Crystal record: Ni3AgZn4 (Cmmm)

The starting structure is that of NiZn (Pm-3m), with 1/4 of the Ni replaced by Ag in one ordered arrangement.

VASP relaxed the cell in PBEsol, with PBE PAW potentials (Ni, Zn, Ag), a 450 eV cutoff, Gaussian smearing of 0.1 eV. A copy was also relaxed with the machine-learned potential MACE-MPA-0.

Computing times, on virtual CPUs of a shared server
Method | k-points | One run
PBEsol (VASP) | 7×7×14 | 2.6 min on 2 CPUs
MACE-MPA-0 | n/a | under 1 s on 1 CPU
One run is the wall time to compute the 8-atom cell from scratch, at fixed geometry with those k-points, plus any analysis of its bands, orbitals and charges, which differs between methods.

The density of states is a broadened average over interpolated bands, and can be 20% or more from the value at the Fermi level itself. The properties listed below are for a state with no moment on Ni.

Orthorhombic, Cmmm (No. 65), with a = 6.101 Å, b = 11.981 Å, c = 2.715 Å
Ni 2a (0, 0, 0), 4i (0, 0.2690, 0)
Zn 8q (0.218, 0.1341, 1/2)
Ag 2b (0, 1/2, 0)

Property | Method and value
Formation energy (eV/atom) | PBEsol gives −0.200, MACE-MPA-0 gives −0.179
Volume per atom (Å³) | PBEsol gives 12.40, MACE-MPA-0 gives 13.09
Bulk modulus (GPa) | MACE-MPA-0 gives 120
Density of states at E_F (states/eV per atom) | PBEsol gives 0.39

It has no band gap in PBEsol.

At 0 K, MACE-MPA-0 finds no imaginary vibration in a supercell of 16 atoms.